Relaxed structures: In2Ga3AlSb6

In In2Ga3AlSb6, one Sb atom in 18 (site 6 of 6) was replaced by S or Ge. All runs used one cell of 36 atoms, in which the atoms and the lattice relaxed.

In2Ga3AlSb6 (P3m1), relaxed in r2SCAN (VASP):
{"group": "P3m1", "cell": {"a": 4.441, "c": 21.804}, "sites": [["Al", "1b", "1/3", "2/3", 0.1584], ["Ga", "1a", 0, 0, 0.9965], ["Ga", "1b", "1/3", "2/3", 0.6753], ["Ga", "1c", "2/3", "1/3", 0.836], ["In", "1a", 0, 0, 0.5052], ["In", "1c", "2/3", "1/3", 0.3272], ["Sb", "1a", 0, 0, 0.376], ["Sb", "1a", 0, 0, 0.8747], ["Sb", "1b", "1/3", "2/3", 0.0356], ["Sb", "1b", "1/3", "2/3", 0.5537], ["Sb", "1c", "2/3", "1/3", 0.1973], ["Sb", "1c", "2/3", "1/3", 0.714]]}

In2Ga3AlSb6 (P3m1), relaxed in PBEsol (VASP):
{"group": "P3m1", "cell": {"a": 4.426, "c": 21.74}, "sites": [["Al", "1b", "1/3", "2/3", 0.8421], ["Ga", "1a", 0, 0, 0.0034], ["Ga", "1b", "1/3", "2/3", 0.3239], ["Ga", "1c", "2/3", "1/3", 0.1636], ["In", "1a", 0, 0, 0.4951], ["In", "1c", "2/3", "1/3", 0.6734], ["Sb", "1a", 0, 0, 0.1252], ["Sb", "1a", 0, 0, 0.624], ["Sb", "1b", "1/3", "2/3", 0.4458], ["Sb", "1b", "1/3", "2/3", 0.9649], ["Sb", "1c", "2/3", "1/3", 0.2857], ["Sb", "1c", "2/3", "1/3", 0.8029]]}

S substituting for Sb (site 6 of 6) in In2Ga3AlSb6 (P3m1), 1 in 18, relaxed in r2SCAN (VASP):
{"group": "P31m", "cell": {"a": 7.717, "c": 21.56}, "sites": [["Al", "1a", 0, 0, 0.1463], ["Al", "2b", "1/3", "2/3", 0.1597], ["Ga", "1a", 0, 0, 0.6785], ["Ga", "2b", "1/3", "2/3", 0.6774], ["Ga", "3c", 0, 0.3271, 0.9983], ["Ga", "3c", 0, 0.6635, 0.8381], ["In", "3c", 0, 0.3335, 0.5056], ["In", "3c", 0, 0.6719, 0.3257], ["S", "1a", 0, 0, 0.0362], ["Sb", "1a", 0, 0, 0.5544], ["Sb", "2b", "1/3", "2/3", 0.0369], ["Sb", "2b", "1/3", "2/3", 0.5541], ["Sb", "3c", 0, 0.3278, 0.8756], ["Sb", "3c", 0, 0.337, 0.3744], ["Sb", "3c", 0, 0.665, 0.7146], ["Sb", "3c", 0, 0.673, 0.1936]]}

S substituting for Sb (site 6 of 6) in In2Ga3AlSb6 (P3m1), 1 in 18, relaxed in PBEsol (VASP):
{"group": "P31m", "cell": {"a": 7.684, "c": 21.459}, "sites": [["Al", "1a", 0, 0, 0.1463], ["Al", "2b", "1/3", "2/3", 0.1599], ["Ga", "1a", 0, 0, 0.6787], ["Ga", "2b", "1/3", "2/3", 0.6774], ["Ga", "3c", 0, 0.3247, 0.9986], ["Ga", "3c", 0, 0.6636, 0.8382], ["In", "3c", 0, 0.3333, 0.5055], ["In", "3c", 0, 0.6725, 0.3257], ["S", "1a", 0, 0, 0.0353], ["Sb", "1a", 0, 0, 0.5545], ["Sb", "2b", "1/3", "2/3", 0.0368], ["Sb", "2b", "1/3", "2/3", 0.554], ["Sb", "3c", 0, 0.3279, 0.8756], ["Sb", "3c", 0, 0.3375, 0.3745], ["Sb", "3c", 0, 0.6649, 0.7145], ["Sb", "3c", 0, 0.6733, 0.1938]]}

Ge substituting for Sb (site 6 of 6) in In2Ga3AlSb6 (P3m1), 1 in 18, relaxed in r2SCAN (VASP):
{"group": "P31m", "cell": {"a": 7.658, "c": 21.707}, "sites": [["Al", "1a", 0, 0, 0.1506], ["Al", "2b", "1/3", "2/3", 0.156], ["Ga", "1a", 0, 0, 0.6769], ["Ga", "2b", "1/3", "2/3", 0.6764], ["Ga", "3c", 0, 0.3115, 0.0014], ["Ga", "3c", 0, 0.6667, 0.8387], ["Ge", "1a", 0, 0, 0.0358], ["In", "3c", 0, 0.3332, 0.5042], ["In", "3c", 0, 0.6674, 0.3241], ["Sb", "1a", 0, 0, 0.5544], ["Sb", "2b", "1/3", "2/3", 0.0332], ["Sb", "2b", "1/3", "2/3", 0.5541], ["Sb", "3c", 0, 0.3327, 0.8776], ["Sb", "3c", 0, 0.3338, 0.3748], ["Sb", "3c", 0, 0.6662, 0.7156], ["Sb", "3c", 0, 0.6689, 0.1945]]}

Ge substituting for Sb (site 6 of 6) in In2Ga3AlSb6 (P3m1), 1 in 18, relaxed in PBEsol (VASP):
{"group": "P31m", "cell": {"a": 7.631, "c": 21.609}, "sites": [["Al", "1a", 0, 0, 0.1505], ["Al", "2b", "1/3", "2/3", 0.1558], ["Ga", "1a", 0, 0, 0.6773], ["Ga", "2b", "1/3", "2/3", 0.6769], ["Ga", "3c", 0, 0.3118, 0.0016], ["Ga", "3c", 0, 0.6669, 0.8388], ["Ge", "1a", 0, 0, 0.0354], ["In", "3c", 0, 0.3332, 0.5041], ["In", "3c", 0, 0.6674, 0.324], ["Sb", "1a", 0, 0, 0.5545], ["Sb", "2b", "1/3", "2/3", 0.0325], ["Sb", "2b", "1/3", "2/3", 0.5542], ["Sb", "3c", 0, 0.3329, 0.8777], ["Sb", "3c", 0, 0.3338, 0.3748], ["Sb", "3c", 0, 0.6662, 0.7157], ["Sb", "3c", 0, 0.669, 0.1944]]}
